Tetragonal FeIr4Cd3 from first principles

This crystal was derived from FeIr4Al3 (P4/mmm) by replacing Al by Cd.

How was it computed?
Our DFT code relaxed the cell in r2SCAN, with our DFT code's soft PAW datasets, plane waves to 500 eV, Gaussian smearing of 0.1 eV. A copy was also relaxed with the hybrid HSE06 (our DFT code) and PBEsol (our DFT code).

Computing times, on virtual CPUs of a shared AMD EPYC server
Method | k-points | One run
r2SCAN (our DFT code) | 8×8×6 | 2.2 min on 1 CPU
PBEsol (our DFT code) | 8×8×6 | 70 s on 1 CPU
r2SCAN+SOC (VASP) | 8×8×6 | not given
r2SCAN-L (VASP) | 8×8×6 | not given
r2SCAN+rVV10 (our DFT code) | 8×8×6 | 69 s on 1 CPU
HSE06 (our DFT code) | 7×7×5 | 42 s on 12 CPUs
PBEsol+DMFT (w2dynamics) | 10×10×6 | not given
One run is the wall time to compute the 8-atom cell from scratch, at fixed geometry with those k-points, plus any analysis of its bands, orbitals and charges, which differs between methods. DMFT's k-points and times are for primitive cells, which can have fewer atoms, and one run covers its bands and all the iterations of its loop.

A machine-learned potential finds that this structure, once disturbed, distorts and gains at least 35 meV per atom. r2SCAN tends to overstate a metal's moments. HSE06 tends to make a metal's bands too wide and its moments too large, so a GGA is often nearer to measurement. Bulk FeIr4Cd3 was computed with parallel spins. At its relaxed geometry under PBEsol, the lower of two antiparallel starts ends within 15 meV per magnetic atom, so the true order is left open.

Where are the atoms?
data_FeIr4Cd3
_symmetry_space_group_name_H-M 'P4/mmm'
_symmetry_Int_Tables_number 123
_cell_length_a 4.426
_cell_length_b 4.426
_cell_length_c 6.426
_cell_angle_alpha 90
_cell_angle_beta 90
_cell_angle_gamma 90
loop_
_atom_site_label
_atom_site_fract_x
_atom_site_fract_y
_atom_site_fract_z
Cd1 0 0 0.5
Cd2 0.5 0.5 0
Cd3 0.5 0.5 0.5
Fe1 0 0 0
Ir1 0 0.5 0.2343

What does the calculation predict?
Method | Formation energy (eV/atom) | Spin moment per atom (μB) | Volume per atom (Å³) | Bulk modulus (GPa)
r2SCAN | 0.213 | 0.56 | 15.74 | 195
HSE06 | 0.140 | 0.57 | 15.73 | 194
PBEsol | 0.316 | 0.49 | 15.41 | 205

It has no band gap in r2SCAN, and the states at the Fermi level are mainly Ir d. It has none in HSE06 either. LDA in the program VASP has no result, as it relaxes the crystal to another structure. Dynamical mean-field theory (PBEsol+DMFT in w2dynamics; U = 6.6 eV and J = 0.82 eV on Fe d) describes the paramagnet at 600 K. Such results depend on U and J. The paramagnet is a bad metal, in which d electrons of Fe scatter too strongly to form quasiparticles, so it has no mass enhancement. It has unscreened d moments of up to 2.9 μB.

What is known of its stability?
At 0 K, PBEsol finds a vibration that is very soft or unstable, though HSE06 finds no imaginary vibration at the zone centre. In r2SCAN it is unstable against its elements.